Relaxed structures: Na2Se

In Na2Se, a fraction x of the Na atoms was replaced by Ag. Every composition used one cell of 12 atoms with 8 of these sites, and the atoms and the lattice relaxed.

Na2Se (Fm-3m), relaxed in LAK (VASP):
{"group": "Fm-3m", "cell": {"a": 6.721}, "sites": [["Na", "8c", 0.25, 0.25, 0.25], ["Se", "4a", 0, 0, 0]]}

Na2Se (Fm-3m), relaxed in PBEsol (SIESTA):
{"group": "Fm-3m", "cell": {"a": 6.794}, "sites": [["Na", "8c", 0.25, 0.25, 0.25], ["Se", "4a", 0, 0, 0]]}

Na5Ag3Se4 (P-43m), relaxed in LDA (VASP):
{"group": "P-43m", "cell": {"a": 6.402}, "sites": [["Ag", "3d", 0, 0, 0.5], ["Na", "1a", 0, 0, 0], ["Na", "1b", 0.5, 0.5, 0.5], ["Na", "3c", 0, 0.5, 0.5], ["Se", "4e", 0.2439, 0.2439, 0.7561]]}

Na5Ag3Se4 (P-43m), relaxed in PBEsol (SIESTA):
{"group": "P-43m", "cell": {"a": 6.513}, "sites": [["Ag", "3d", 0, 0, 0.5], ["Na", "1a", 0, 0, 0], ["Na", "1b", 0.5, 0.5, 0.5], ["Na", "3c", 0, 0.5, 0.5], ["Se", "4e", 0.2446, 0.2446, 0.7554]]}

Na3Ag5Se4 (P-43m), relaxed in LDA (VASP):
{"group": "P-43m", "cell": {"a": 6.302}, "sites": [["Ag", "1a", 0, 0, 0], ["Ag", "1b", 0.5, 0.5, 0.5], ["Ag", "3c", 0, 0.5, 0.5], ["Na", "3d", 0, 0, 0.5], ["Se", "4e", 0.2522, 0.2522, 0.7478]]}

Na3Ag5Se4 (P-43m), relaxed in PBE (GPAW):
{"group": "P-43m", "cell": {"a": 6.533}, "sites": [["Ag", "1a", 0, 0, 0], ["Ag", "1b", 0.5, 0.5, 0.5], ["Ag", "3c", 0, 0.5, 0.5], ["Na", "3d", 0, 0, 0.5], ["Se", "4e", 0.2523, 0.2523, 0.7477]]}

Na3Ag5Se4 (P-43m), relaxed in LAK (VASP):
{"group": "P-43m", "cell": {"a": 6.619}, "sites": [["Ag", "1a", 0, 0, 0], ["Ag", "1b", 0.5, 0.5, 0.5], ["Ag", "3c", 0, 0.5, 0.5], ["Na", "3d", 0, 0, 0.5], ["Se", "4e", 0.2494, 0.2494, 0.7506]]}

Na3Ag5Se4 (P-43m), relaxed in PBEsol (SIESTA):
{"group": "P-43m", "cell": {"a": 6.4}, "sites": [["Ag", "1a", 0, 0, 0], ["Ag", "1b", 0.5, 0.5, 0.5], ["Ag", "3c", 0, 0.5, 0.5], ["Na", "3d", 0, 0, 0.5], ["Se", "4e", 0.2519, 0.2519, 0.7481]]}
